Relaxed structures: GeAsSe

In GeAsSe, every Ge atom was replaced by Sn or Pb. Each began in the structure of GeAsSe, and the atoms and the lattice relaxed within its symmetry.

GeAsSe (Pnna), relaxed in r2SCAN+rVV10 (VASP):
{"group": "Pnna", "cell": {"a": 5.085, "b": 10.186, "c": 11.916}, "sites": [["As", "8e", 0.0782, 0.5856, 0.8692], ["Ge", "4c", 0.25, 0, 0.2344], ["Ge", "4d", 0.2057, 0.25, 0.75], ["Se", "8e", 0.0713, 0.6565, 0.39]]}

SnAsSe (Pnna), relaxed in r2SCAN+rVV10 (VASP):
{"group": "Pnna", "cell": {"a": 5.445, "b": 10.858, "c": 11.863}, "sites": [["As", "8e", 0.0885, 0.5793, 0.8789], ["Se", "8e", 0.0869, 0.6637, 0.3992], ["Sn", "4c", 0.25, 0, 0.2341], ["Sn", "4d", 0.2098, 0.25, 0.75]]}

SnAsSe (Pnna), relaxed in rev-vdW-DF2 (VASP):
{"group": "Pnna", "cell": {"a": 5.51, "b": 10.943, "c": 11.576}, "sites": [["As", "8e", 0.0884, 0.5798, 0.8855], ["Se", "8e", 0.0925, 0.6652, 0.4037], ["Sn", "4c", 0.25, 0, 0.2352], ["Sn", "4d", 0.2087, 0.25, 0.75]]}

PbAsSe (Pnna), unstable to distortion according to a learned potential, relaxed in rev-vdW-DF2 (VASP):
{"group": "Pnna", "cell": {"a": 7.179, "b": 9.659, "c": 10.203}, "sites": [["As", "8e", 0.0962, 0.5624, 0.9079], ["Pb", "4c", 0.25, 0, 0.2384], ["Pb", "4d", 0.131, 0.25, 0.75], ["Se", "8e", 0.1581, 0.7168, 0.4447]]}

SnAsSe (Pnna), held on the lattice of GeAsSe, relaxed in r2SCAN+rVV10 (VASP):
{"group": "Pnna", "cell": {"a": 5.087, "b": 10.188, "c": 11.908}, "sites": [["As", "8e", 0.0774, 0.5829, 0.8884], ["Se", "8e", 0.0843, 0.664, 0.4017], ["Sn", "4c", 0.25, 0, 0.2376], ["Sn", "4d", 0.2241, 0.25, 0.75]]}

SnAsSe (Pnna), held on the lattice of GeAsSe, relaxed in rev-vdW-DF2 (VASP):
{"group": "Pnna", "cell": {"a": 5.143, "b": 10.281, "c": 11.702}, "sites": [["As", "8e", 0.0773, 0.5837, 0.8936], ["Se", "8e", 0.0935, 0.6669, 0.4054], ["Sn", "4c", 0.25, 0, 0.2383], ["Sn", "4d", 0.2217, 0.25, 0.75]]}
